NaCsTe (F-43m)

This crystal was built from NaLiTe (F-43m) by replacing Li by Cs.

How was it computed?
We optimised the atoms and lattice with plane-wave r2SCAN in VASP, keeping the symmetry. We then ran the hybrid HSE06 (VASP) on the result. For comparison we relaxed it with PBEsol (Quantum ESPRESSO) and the machine-learned potential SevenNet-0.

Computing times, on virtual CPUs of a shared Intel Xeon server
Method | k-points | One run
r2SCAN (VASP) | 8×8×8 | not given
PBEsol (Quantum ESPRESSO) | 8×8×8 | 1.9 min on 1 CPU
rSCAN (GPAW) | 8×8×8 | not given
HSE06 (VASP) | 4×4×4 | not given
HSE12s (VASP) | 4×4×4 | not given
SevenNet-0 | n/a | under 1 s on 1 CPU
One run is the wall time to compute the 3-atom cell from scratch, at fixed geometry with those k-points, plus any analysis of its bands, orbitals and charges, which differs between methods.

A machine-learned potential finds that this structure, once disturbed, distorts and gains at least 89 meV per atom. Spin-orbit coupling is left out of the properties listed below, though the crystal holds Te.

What does the calculation predict?
Property | Method and value
Band gap (eV) | r2SCAN gives 2.08, HSE06 gives 2.37, PBEsol gives 1.66
Formation energy (eV/atom) | r2SCAN gives −1.019, PBEsol gives −0.836, SevenNet-0 gives −0.888
Volume per atom (Å³) | r2SCAN gives 48.66, PBEsol gives 46.12, SevenNet-0 gives 47.57
Mean static permittivity | PBEsol gives 9.7
Harmonic-mean electron mass (m_e) | r2SCAN gives 0.304, PBEsol gives 0.279
Harmonic-mean hole mass (m_e) | PBEsol gives 2.57
Long-wavelength refractive index | PBEsol gives 2.03
Highest TO phonon at Γ (cm⁻¹) | PBEsol gives 94, SevenNet-0 gives 78

In r2SCAN the gap is indirect; the valence edge is mainly Te p; the conduction edge is mainly Te s and Na s. AK13 in the program VASP disagrees on the harmonic-mean electron mass, giving 1.046 m_e.

What is known of its stability?
At 0 K, PBEsol finds almost no stiffness against one strain.

Where are the atoms?
{"space_group": "F-43m (No. 216)", "abc_angstrom": [8.358, 8.358, 8.358], "angles": [90, 90, 90], "sites": [["Cs", "4b", 0, 0, 0.5], ["Na", "4a", 0, 0, 0], ["Te", "4c", 0.25, 0.25, 0.25]]}